Relaxed structures: InGa4NAs4

One point defect at a time was put into InGa4NAs4: In-on-Ga antisite (site 3 of 4); Ga-on-As antisite (site 2 of 4); As vacancy (site 4 of 4). The perfect cell has 30 atoms. Its lattice was held, and the atoms relaxed.

InGa4NAs4 (Cm), relaxed in PBEsol:
{"group": "Cm", "cell": {"a": 12.844, "b": 3.908, "c": 9.593, "beta": 120.3}, "sites": [["As", "2a", 0.0186, 0, 0.7848], ["As", "2a", 0.0934, 0.5, 0.1442], ["As", "2a", 0.1994, 0, 0.5715], ["As", "2a", 0.3898, 0, 0.3099], ["Ga", "2a", 0.1044, 0.5, 0.4053], ["Ga", "2a", 0.2274, 0, 0.8449], ["Ga", "2a", 0.2888, 0.5, 0.146], ["Ga", "2a", 0.4698, 0.5, 0.0033], ["In", "2a", 0.4083, 0, 0.5918], ["N", "2a", 0.3001, 0.5, 0.9483]]}

InGa4NAs4 (Cm), relaxed in r2SCAN+D3(BJ):
{"group": "Cm", "cell": {"a": 12.813, "b": 3.894, "c": 9.573, "beta": 120.25}, "sites": [["As", "2a", 0.0187, 0, 0.7843], ["As", "2a", 0.0935, 0.5, 0.1449], ["As", "2a", 0.199, 0, 0.5711], ["As", "2a", 0.3898, 0, 0.3101], ["Ga", "2a", 0.1039, 0.5, 0.4052], ["Ga", "2a", 0.227, 0, 0.844], ["Ga", "2a", 0.2891, 0.5, 0.1467], ["Ga", "2a", 0.4705, 0.5, 0.0031], ["In", "2a", 0.4079, 0, 0.5916], ["N", "2a", 0.3006, 0.5, 0.949]]}

A neutral In-on-Ga antisite (site 3 of 4) in InGa4NAs4 (Cm), 30-atom cell, relaxed in r2SCAN:
30
Lattice="6.4366 -5.8719 -0.0604 6.4366 5.8719 -0.0604 -4.7592 0 8.3549" pbc="T T T"
Ga 6.839 -1.96 -0.061
Ga 6.839 1.96 -0.061
N 8.771 -1.935 0.326
N 8.771 1.935 0.326
N 2.303 0 0.403
Ga 2.769 -1.972 1.245
Ga 9.225 0 1.201
Ga 2.769 1.972 1.245
As 11.613 0 1.69
As 5.151 -1.963 1.754
As 5.151 1.963 1.754
In 5.639 -3.909 3.343
In 5.715 0 3.314
In 5.639 3.909 3.343
As 1.783 -2.073 3.468
As 8.297 0 3.483
As 1.783 2.073 3.468
Ga 2.271 -3.936 4.929
In 2.256 0 4.9
Ga 2.271 3.936 4.929
As 4.57 -3.914 5.701
As 4.706 0 5.699
As 4.57 3.914 5.701
Ga 5.114 -1.961 7.046
Ga 5.114 1.961 7.046
As 1.18 -3.9 7.108
Ga -1.371 0 7.119
As 1.18 3.9 7.108
As 1.115 0 7.209
Ga -4.373 0 8.33

A neutral In-on-Ga antisite (site 3 of 4) in InGa4NAs4 (Cm), 30-atom cell, relaxed in PBEsol:
30
Lattice="6.4218 -5.8621 -0.0653 6.4218 5.8621 -0.0653 -4.7548 0 8.3317" pbc="T T T"
Ga 6.836 -1.957 -0.067
Ga 6.836 1.957 -0.067
N 8.758 -1.93 0.329
N 8.758 1.93 0.329
N 2.304 0 0.411
Ga 2.759 -1.964 1.227
Ga 9.202 0 1.178
Ga 2.759 1.964 1.227
As 5.141 -1.962 1.736
As 11.588 0 1.67
As 5.141 1.962 1.736
In 5.613 -3.904 3.333
In 5.697 0 3.294
In 5.613 3.904 3.333
As 1.771 -2.068 3.448
As 1.771 2.068 3.448
As 8.277 0 3.457
Ga 2.252 -3.928 4.908
In 2.243 0 4.88
Ga 2.252 3.928 4.908
As 4.549 -3.907 5.688
As 4.693 0 5.677
As 4.549 3.907 5.688
Ga 5.1 -1.957 7.029
Ga 5.1 1.957 7.029
As 1.17 -3.893 7.089
Ga -1.37 0 7.104
As 1.17 3.893 7.089
As 1.107 0 7.189
Ga -4.36 0 8.306

A neutral In-on-Ga antisite (site 3 of 4) in InGa4NAs4 (Cm), 30-atom cell, relaxed in r2SCAN+D3(BJ):
30
Lattice="6.4063 -5.8415 -0.063 6.4063 5.8415 -0.063 -4.7406 0 8.3173" pbc="T T T"
Ga 6.807 -1.95 -0.062
Ga 6.807 1.95 -0.062
N 8.732 -1.925 0.326
N 8.732 1.925 0.326
N 2.294 0 0.406
Ga 2.753 -1.96 1.233
Ga 9.179 0 1.187
Ga 2.753 1.96 1.233
As 5.124 -1.953 1.741
As 11.556 0 1.674
As 5.124 1.953 1.741
In 5.607 -3.89 3.328
In 5.686 0 3.298
In 5.607 3.89 3.328
As 1.773 -2.063 3.446
As 1.773 2.063 3.446
As 8.258 0 3.459
Ga 2.257 -3.915 4.902
In 2.241 0 4.873
Ga 2.257 3.915 4.902
As 4.546 -3.893 5.676
As 4.682 0 5.672
As 4.546 3.893 5.676
Ga 5.091 -1.951 7.014
Ga 5.091 1.951 7.014
As 1.172 -3.879 7.072
Ga -1.364 0 7.088
As 1.172 3.879 7.072
As 1.107 0 7.173
Ga -4.357 0 8.293

A neutral Ga-on-As antisite (site 2 of 4) in InGa4NAs4 (Cm), 30-atom cell, relaxed in r2SCAN:
30
Lattice="6.4366 -5.8719 -0.0604 6.4366 5.8719 -0.0604 -4.7592 0 8.3549" pbc="T T T"
N 8.714 -1.834 0.334
N 8.845 1.957 0.335
N 2.278 -0.124 0.394
Ga 9.211 0.007 1.194
Ga 2.764 1.957 1.245
Ga 2.774 -1.964 1.255
Ga 5.158 1.957 1.422
As 11.61 -0.174 1.746
As 5.173 -1.783 1.806
In 5.654 -3.915 3.317
As 8.297 0.042 3.493
In 5.719 0.257 3.458
As 1.8 1.957 3.511
In 5.719 3.658 3.458
As 1.86 -2 3.553
Ga 2.233 -0.001 4.884
Ga 2.233 3.915 4.884
Ga 2.31 -3.915 4.987
As 4.597 -3.915 5.712
As 4.531 0.006 5.721
As 4.531 3.909 5.721
Ga 5.126 1.957 7.037
Ga 5.068 -1.949 7.064
Ga -1.368 -0.009 7.125
As 1.145 0.022 7.053
As 1.145 3.893 7.053
As 1.186 -3.915 7.171
Ga 2.176 1.957 8.23
Ga 2.044 -1.883 8.279
Ga -4.393 -0.075 8.34

A neutral Ga-on-As antisite (site 2 of 4) in InGa4NAs4 (Cm), 30-atom cell, relaxed in PBEsol:
30
Lattice="6.4218 -5.8621 -0.0653 6.4218 5.8621 -0.0653 -4.7548 0 8.3317" pbc="T T T"
N 8.699 -1.835 0.342
N 8.842 1.954 0.342
N 2.277 -0.119 0.407
Ga 2.77 -1.965 1.242
Ga 9.191 0.011 1.177
Ga 2.733 1.954 1.211
Ga 5.131 1.954 1.363
As 5.164 -1.772 1.799
As 5.164 5.681 1.799
In 5.636 -3.908 3.305
In 5.685 0.282 3.434
In 5.685 3.626 3.434
As 1.843 -1.999 3.532
As 8.265 0.045 3.467
As 1.8 1.954 3.488
Ga 2.217 -0.002 4.86
Ga 2.217 3.91 4.86
Ga 2.294 -3.908 4.966
As 4.584 -3.908 5.697
As 4.514 0.003 5.707
As 4.514 3.905 5.707
As 1.138 0.027 7.039
Ga 5.119 1.954 7.015
As 1.138 3.881 7.039
Ga 5.055 -1.95 7.054
Ga -1.367 -0.005 7.119
As 1.182 -3.908 7.155
Ga 2.198 1.954 8.188
Ga 2.04 -1.878 8.259
Ga -4.382 -0.076 8.324

A neutral Ga-on-As antisite (site 2 of 4) in InGa4NAs4 (Cm), 30-atom cell, relaxed in r2SCAN+D3(BJ):
30
Lattice="6.4063 -5.8415 -0.063 6.4063 5.8415 -0.063 -4.7406 0 8.3173" pbc="T T T"
N 8.674 -1.832 0.335
N 8.81 1.947 0.338
N 2.268 -0.115 0.398
Ga 2.762 -1.955 1.248
Ga 9.168 0.008 1.185
Ga 2.741 1.947 1.229
Ga 5.125 1.947 1.398
As 5.148 -1.764 1.797
As 5.148 5.659 1.797
In 5.621 -3.894 3.296
In 5.686 0.272 3.441
In 5.686 3.622 3.441
As 1.849 -1.99 3.532
As 8.255 0.042 3.469
As 1.79 1.947 3.485
Ga 2.22 0 4.854
Ga 2.22 3.894 4.854
Ga 2.296 -3.894 4.961
As 4.575 -3.894 5.683
As 4.507 0.004 5.696
As 4.507 3.89 5.696
Ga 5.047 -1.941 7.032
As 1.139 0.024 7.016
Ga 5.104 1.947 7.004
As 1.139 3.871 7.016
As 1.177 -3.894 7.137
Ga -1.36 -0.006 7.095
Ga 2.029 -1.873 8.241
Ga 2.168 1.947 8.19
Ga -4.378 -0.075 8.304

A neutral As vacancy (site 4 of 4) in InGa4NAs4 (Cm), 30-atom cell, spin-polarized, relaxed in r2SCAN:
29
Lattice="6.4366 -5.8719 -0.0604 6.4366 5.8719 -0.0604 -4.7592 0 8.3549" pbc="T T T"
N 8.735 -1.897 0.338
N 2.36 -0.002 0.346
N 8.735 1.893 0.338
Ga 2.805 -1.968 1.252
Ga 9.131 -0.002 1.274
Ga 2.805 1.964 1.252
As 11.561 -0.002 1.717
As 5.185 -1.866 1.781
As 5.185 1.862 1.781
In 5.681 -3.893 3.313
In 5.681 3.889 3.313
As 1.846 -1.967 3.525
As 8.004 -0.002 3.539
As 1.846 1.963 3.525
In 5.253 -0.002 3.682
Ga 2.635 -0.002 4.757
Ga 2.256 -3.941 4.904
Ga 2.256 3.937 4.904
As 4.574 -3.807 5.682
As 4.574 3.803 5.682
As 1.327 -0.002 6.924
Ga -1.313 -0.002 7.025
As 1.169 -3.926 7.105
Ga 5.102 -1.793 7.095
Ga 5.102 1.789 7.095
As 1.169 3.922 7.105
Ga 2.049 -1.905 8.271
Ga -4.348 -0.002 8.331
Ga 2.049 1.901 8.271

A neutral As vacancy (site 4 of 4) in InGa4NAs4 (Cm), 30-atom cell, spin-polarized, relaxed in PBEsol:
29
Lattice="6.4218 -5.8621 -0.0653 6.4218 5.8621 -0.0653 -4.7548 0 8.3317" pbc="T T T"
N 2.376 -0.002 0.33
N 8.714 -1.89 0.35
N 8.714 1.886 0.35
Ga 2.792 -2.017 1.185
Ga 2.792 2.013 1.185
Ga 9.077 -0.002 1.315
As 5.171 -1.855 1.745
As 11.536 -0.002 1.693
As 5.171 1.851 1.745
In 5.653 -3.877 3.336
In 5.653 3.873 3.336
As 1.839 -1.981 3.473
As 1.839 1.978 3.473
As 7.963 -0.002 3.56
In 5.218 -0.002 3.685
Ga 2.594 -0.002 4.706
Ga 2.282 -3.921 4.909
Ga 2.282 3.917 4.909
As 4.587 -3.7 5.714
As 4.587 3.696 5.714
As 1.315 -0.002 6.874
Ga -1.323 -0.002 6.975
As 1.146 -3.922 7.086
Ga 5.067 -1.494 7.077
Ga 5.067 1.49 7.077
As 1.146 3.918 7.086
Ga 2.05 -1.904 8.231
Ga 2.05 1.901 8.231
Ga -4.307 -0.002 8.288

A neutral As vacancy (site 4 of 4) in InGa4NAs4 (Cm), 30-atom cell, spin-polarized, relaxed in r2SCAN+D3(BJ):
29
Lattice="6.4063 -5.8415 -0.063 6.4063 5.8415 -0.063 -4.7406 0 8.3173" pbc="T T T"
N 8.691 -1.893 0.341
N 2.354 -0.002 0.345
N 8.691 1.889 0.341
Ga 2.792 -1.966 1.24
Ga 2.792 1.962 1.24
Ga 9.077 -0.002 1.272
As 11.498 -0.002 1.698
As 5.16 -1.848 1.769
As 5.16 1.845 1.769
In 5.648 -3.87 3.294
In 5.648 3.866 3.294
As 1.834 -1.952 3.501
As 7.961 -0.002 3.521
As 1.834 1.948 3.501
In 5.226 -0.002 3.678
Ga 2.631 -0.002 4.731
Ga 2.245 -3.915 4.875
Ga 2.245 3.911 4.875
As 4.552 -3.781 5.657
As 4.552 3.777 5.657
As 1.323 -0.002 6.88
Ga -1.301 -0.002 6.99
As 1.161 -3.907 7.066
Ga 5.077 -1.769 7.066
Ga 5.077 1.765 7.066
As 1.161 3.903 7.066
Ga 2.03 -1.897 8.229
Ga 2.03 1.893 8.229
Ga -4.327 -0.002 8.294
